Relaxed structures: CaS

A uniaxial stress strained CaS along [001]. Positive strain is tensile. The atoms and the rest of the lattice relaxed, so that the only stress is the imposed one.

CaS (Fm-3m), relaxed in PBE+D4 (VASP):
{"group": "Fm-3m", "cell": {"a": 5.662}, "sites": [["Ca", "4a", 0, 0, 0], ["S", "4b", 0, 0, 0.5]]}

CaS (Fm-3m), relaxed in r2SCAN+rVV10 (VASP):
{"group": "Fm-3m", "cell": {"a": 5.68}, "sites": [["Ca", "4a", 0, 0, 0], ["S", "4b", 0, 0, 0.5]]}

CaS (Fm-3m), -2% uniaxial strain along [001], relaxed in PBEsol (Quantum ESPRESSO):
{"group": "I4/mmm", "cell": {"a": 3.994, "c": 5.519}, "sites": [["Ca", "2a", 0, 0, 0], ["S", "2b", 0, 0, 0.5]]}

CaS (Fm-3m), -2% uniaxial strain along [001], relaxed in PBE+D4 (VASP):
{"group": "I4/mmm", "cell": {"a": 4.015, "c": 5.549}, "sites": [["Ca", "2a", 0, 0, 0], ["S", "2b", 0, 0, 0.5]]}

CaS (Fm-3m), -2% uniaxial strain along [001], relaxed in r2SCAN+rVV10 (VASP):
{"group": "I4/mmm", "cell": {"a": 4.027, "c": 5.566}, "sites": [["Ca", "2a", 0, 0, 0], ["S", "2b", 0, 0, 0.5]]}

CaS (Fm-3m), -1% uniaxial strain along [001], relaxed in PBEsol (Quantum ESPRESSO):
{"group": "I4/mmm", "cell": {"a": 3.988, "c": 5.575}, "sites": [["Ca", "2a", 0, 0, 0], ["S", "2b", 0, 0, 0.5]]}

CaS (Fm-3m), -1% uniaxial strain along [001], relaxed in PBE+D4 (VASP):
{"group": "I4/mmm", "cell": {"a": 4.009, "c": 5.605}, "sites": [["Ca", "2a", 0, 0, 0], ["S", "2b", 0, 0, 0.5]]}

CaS (Fm-3m), -1% uniaxial strain along [001], relaxed in r2SCAN+rVV10 (VASP):
{"group": "I4/mmm", "cell": {"a": 4.021, "c": 5.623}, "sites": [["Ca", "2a", 0, 0, 0], ["S", "2b", 0, 0, 0.5]]}

CaS (Fm-3m), +1% uniaxial strain along [001], relaxed in PBEsol (Quantum ESPRESSO):
{"group": "I4/mmm", "cell": {"a": 3.977, "c": 5.688}, "sites": [["Ca", "2a", 0, 0, 0], ["S", "2b", 0, 0, 0.5]]}

CaS (Fm-3m), +1% uniaxial strain along [001], relaxed in PBE+D4 (VASP):
{"group": "I4/mmm", "cell": {"a": 3.998, "c": 5.719}, "sites": [["Ca", "2a", 0, 0, 0], ["S", "2b", 0, 0, 0.5]]}

CaS (Fm-3m), +1% uniaxial strain along [001], relaxed in r2SCAN+rVV10 (VASP):
{"group": "I4/mmm", "cell": {"a": 4.011, "c": 5.737}, "sites": [["Ca", "2a", 0, 0, 0], ["S", "2b", 0, 0, 0.5]]}

CaS (Fm-3m), +2% uniaxial strain along [001], relaxed in PBEsol (Quantum ESPRESSO):
{"group": "I4/mmm", "cell": {"a": 3.971, "c": 5.744}, "sites": [["Ca", "2a", 0, 0, 0], ["S", "2b", 0, 0, 0.5]]}

CaS (Fm-3m), +2% uniaxial strain along [001], relaxed in PBE+D4 (VASP):
{"group": "I4/mmm", "cell": {"a": 3.993, "c": 5.775}, "sites": [["Ca", "2a", 0, 0, 0], ["S", "2b", 0, 0, 0.5]]}

CaS (Fm-3m), +2% uniaxial strain along [001], relaxed in r2SCAN+rVV10 (VASP):
{"group": "I4/mmm", "cell": {"a": 4.006, "c": 5.794}, "sites": [["Ca", "2a", 0, 0, 0], ["S", "2b", 0, 0, 0.5]]}

CaS (Fm-3m), +2% uniaxial strain along [001], other dimensions held, relaxed in PBEsol (Quantum ESPRESSO):
{"group": "I4/mmm", "cell": {"a": 3.982, "c": 5.744}, "sites": [["Ca", "2a", 0, 0, 0], ["S", "2b", 0, 0, 0.5]]}

CaS (Fm-3m), +2% uniaxial strain along [001], other dimensions held, relaxed in PBE+D4 (VASP):
{"group": "I4/mmm", "cell": {"a": 4.004, "c": 5.775}, "sites": [["Ca", "2a", 0, 0, 0], ["S", "2b", 0, 0, 0.5]]}

CaS (Fm-3m), +2% uniaxial strain along [001], other dimensions held, relaxed in r2SCAN+rVV10 (VASP):
{"group": "I4/mmm", "cell": {"a": 4.016, "c": 5.794}, "sites": [["Ca", "2a", 0, 0, 0], ["S", "2b", 0, 0, 0.5]]}
